Computed properties of TiNi5Al4 (P4/mmm)

This crystal was derived from ScNi5Al4 (P4/mmm) by replacing Sc by Ti.

Method
We optimised the atoms and lattice with plane-wave r2SCAN, keeping the symmetry. For comparison we relaxed it with the hybrid HSE06, PBEsol and the hybrid HISS+SOC.

Computing times, on virtual CPUs of a shared Intel Xeon server
Method | k-points | One run
r2SCAN | 12×12×2 | 1.6 min on 1 CPU
PBEsol | 12×12×2 | 54 s on 1 CPU
r2SCAN+rVV10 | 12×12×2 | 1.8 min on 1 CPU
HSE06 | 11×11×2 | 2.6 min on 4 CPUs
HISS+SOC | 11×11×2 | 5.4 min on 16 CPUs
One run is the wall time to compute the 10-atom cell from scratch, at fixed geometry with those k-points, plus any analysis of its bands, orbitals and charges, which differs between methods.

The properties listed below are for a state with no moment on Ni. HSE06 tends to make a metal's bands too wide and its moments too large, so a GGA is often nearer to measurement. HISS+SOC tends to make a metal's bands too wide and its moments too large, so a GGA is often nearer to measurement. HISS is a doubly range-separated hybrid on PBE, with exact exchange only at middle range. The density of states is a broadened average over interpolated bands, and can be 20% or more from the value at the Fermi level itself.

Structure
The crystal is tetragonal (P4/mmm). Its primitive cell in fractional coordinates:
a, b, c = 2.866, 2.866, 14.681 Å; α, β, γ = 90°, 90°, 90°
Al 0 0 0.2073
Al 0 0 0.7927
Al 0 0 0.403
Al 0 0 0.597
Ti 0 0 0
Ni 0.5 0.5 0.5
Ni 0.5 0.5 0.1101
Ni 0.5 0.5 0.8899
Ni 0.5 0.5 0.3064
Ni 0.5 0.5 0.6936

Properties
Property | Method and value
Formation energy (eV/atom) | r2SCAN gives −0.617, HSE06 gives −0.639, PBEsol gives −0.618
Volume per atom (Å³) | r2SCAN gives 12.06, HSE06 gives 12.09, PBEsol gives 12.00, HISS+SOC gives 11.94
Bulk modulus (GPa) | PBEsol gives 172
Density of states at E_F (states/eV per atom) | r2SCAN gives 0.62, HSE06 gives 0.39, PBEsol gives 0.67, HISS+SOC gives 0.35
Highest phonon at Γ (cm⁻¹) | PBEsol gives 364

It has no band gap in r2SCAN, and the states at the Fermi level are mainly Ni d and Ti d. It has none in HSE06 or HISS+SOC either.

Stability
At 0 K, PBEsol finds an imaginary vibration in a supercell of 500 atoms, which may only come from too few k-points.